Relaxed structures: ZrTiSi2

Superlattices of ZrTiSi2 and ZrTaSi2 were built with (001) interfaces. Each has n planes of Ti and then n of Ta, and n was varied. Indices refer to the conventional cell of the ordered crystal (Pmn21). Each stands free: its atoms and lattice relaxed, so the two kinds of layer share one in-plane lattice. The two pure crystals are given unstrained, in the same structure.

Zr2TaTiSi4 (Pm), 1 + 1 superlattice, relaxed in PBEsol (GPAW):
{"group": "Pm", "cell": {"a": 5.139, "b": 3.723, "c": 6.691, "beta": 90.05}, "sites": [["Si", "1a", 0.1359, 0, 0.2172], ["Si", "1a", 0.3586, 0, 0.6962], ["Si", "1b", 0.6441, 0.5, 0.7795], ["Si", "1b", 0.8598, 0.5, 0.3081], ["Ta", "1b", 0.3746, 0.5, 0.4251], ["Ti", "1a", 0.8736, 0, 0.5728], ["Zr", "1a", 0.6259, 0, 0.0764], ["Zr", "1b", 0.1275, 0.5, 0.9246]]}

Zr2TaTiSi4 (Pm), 2 + 2 superlattice, relaxed in PBEsol (GPAW):
{"group": "Pm", "cell": {"a": 6.692, "b": 3.722, "c": 10.278, "beta": 90.02}, "sites": [["Si", "1a", 0.216, 0, 0.4309], ["Si", "1a", 0.2212, 0, 0.929], ["Si", "1a", 0.6895, 0, 0.8222], ["Si", "1a", 0.6982, 0, 0.3184], ["Si", "1b", 0.3044, 0.5, 0.5721], ["Si", "1b", 0.3078, 0.5, 0.0687], ["Si", "1b", 0.7805, 0.5, 0.1774], ["Si", "1b", 0.7822, 0.5, 0.6825], ["Ta", "1a", 0.5755, 0, 0.5616], ["Ta", "1b", 0.4256, 0.5, 0.3127], ["Ti", "1a", 0.5728, 0, 0.0645], ["Ti", "1b", 0.4262, 0.5, 0.813], ["Zr", "1a", 0.0752, 0, 0.6863], ["Zr", "1a", 0.0762, 0, 0.1871], ["Zr", "1b", 0.9238, 0.5, 0.4372], ["Zr", "1b", 0.9247, 0.5, 0.9361]]}

ZrTaSi2 (Pmn21), relaxed in PBEsol (GPAW):
{"group": "Pmn2_1", "cell": {"a": 3.758, "b": 6.683, "c": 5.126}, "sites": [["Si", "2a", 0, 0.2169, 0.8615], ["Si", "2a", 0, 0.6973, 0.6396], ["Ta", "2a", 0, 0.5731, 0.1258], ["Zr", "2a", 0, 0.0752, 0.3732]]}
